Relaxed structures: Ti2N

Films of Ti2N with (001) faces were cut to different thicknesses. Each has the bulk's composition, and bare surfaces. The in-plane lattice was held at the bulk's, and all atoms relaxed.

Ti2N (P42/mnm), relaxed in PBEsol (GPAW):
{"group": "P4_2/mnm", "cell": {"a": 4.909, "c": 3.008}, "sites": [["N", "2a", 0, 0, 0], ["Ti", "4f", 0.2031, 0.7969, 0.5]]}

The (001) surface of Ti2N (P42/mnm), 4.5 Å film, relaxed in PBEsol (GPAW):
9
Lattice="4.9094 0 0 0 4.9094 0 0 0 16.0036" pbc="T T F"
N 2.455 2.455 6.472
Ti 3.796 1.113 6.645
Ti 1.113 3.796 6.645
N 0 0 8.002
Ti 1.453 1.453 8.002
Ti 3.456 3.456 8.002
Ti 3.796 1.113 9.359
Ti 1.113 3.796 9.359
N 2.455 2.455 9.531

The (001) surface of Ti2N (P42/mnm), 4.5 Å film, relaxed in LDA (CP2K):
9
Lattice="4.8651 0 0 0 4.8651 0 0 0 16.0036" pbc="T T F"
N 2.433 2.433 6.495
Ti 3.763 1.102 6.659
Ti 1.102 3.763 6.659
N 0 0 8.002
Ti 1.438 1.438 8.002
Ti 3.427 3.427 8.002
Ti 3.763 1.102 9.345
Ti 1.102 3.763 9.345
N 2.433 2.433 9.509

The (001) surface of Ti2N (P42/mnm), 6.0 Å film, relaxed in PBEsol (GPAW):
12
Lattice="4.9094 0 0 0 4.9094 0 0 0 17.5054" pbc="T T F"
N 2.455 2.455 6.511
Ti 3.787 1.123 6.61
Ti 1.123 3.787 6.61
N 0 0 7.88
Ti 1.453 1.453 8.05
Ti 3.456 3.456 8.05
Ti 3.908 1.002 9.455
Ti 1.002 3.908 9.455
N 2.455 2.455 9.626
Ti 1.332 1.332 10.895
Ti 3.577 3.577 10.895
N 0 0 10.994

The (001) surface of Ti2N (P42/mnm), 6.0 Å film, relaxed in LDA (CP2K):
12
Lattice="4.8651 0 0 0 4.8651 0 0 0 17.5054" pbc="T T F"
N 2.433 2.433 6.539
Ti 3.754 1.112 6.631
Ti 1.112 3.754 6.631
N 0 0 7.891
Ti 1.439 1.439 8.057
Ti 3.426 3.426 8.057
Ti 3.872 0.993 9.448
Ti 0.993 3.872 9.448
N 2.433 2.433 9.614
Ti 1.321 1.321 10.874
Ti 3.544 3.544 10.874
N 0 0 10.967

The (001) surface of Ti2N (P42/mnm), 7.5 Å film, relaxed in PBEsol (GPAW):
15
Lattice="4.9094 0 0 0 4.9094 0 0 0 19.0072" pbc="T T F"
N 2.455 2.455 6.507
Ti 3.802 1.107 6.615
Ti 1.107 3.802 6.615
N 0 0 7.928
Ti 1.45 1.45 8.01
Ti 3.459 3.459 8.01
Ti 3.904 1.005 9.504
N 2.455 2.455 9.504
Ti 1.005 3.904 9.504
Ti 1.45 1.45 10.998
Ti 3.459 3.459 10.998
N 0 0 11.079
Ti 3.802 1.107 12.392
Ti 1.107 3.802 12.392
N 2.455 2.455 12.5

The (001) surface of Ti2N (P42/mnm), 7.5 Å film, relaxed in LDA (CP2K):
15
Lattice="4.8651 0 0 0 4.8651 0 0 0 19.0072" pbc="T T F"
N 2.433 2.433 6.541
Ti 3.769 1.096 6.646
Ti 1.096 3.769 6.646
N 0 0 7.948
Ti 1.436 1.436 8.024
Ti 3.429 3.429 8.024
Ti 3.869 0.996 9.504
N 2.433 2.433 9.504
Ti 0.996 3.869 9.504
Ti 1.436 1.436 10.983
Ti 3.429 3.429 10.983
N 0 0 11.059
Ti 3.769 1.096 12.361
Ti 1.096 3.769 12.361
N 2.433 2.433 12.466
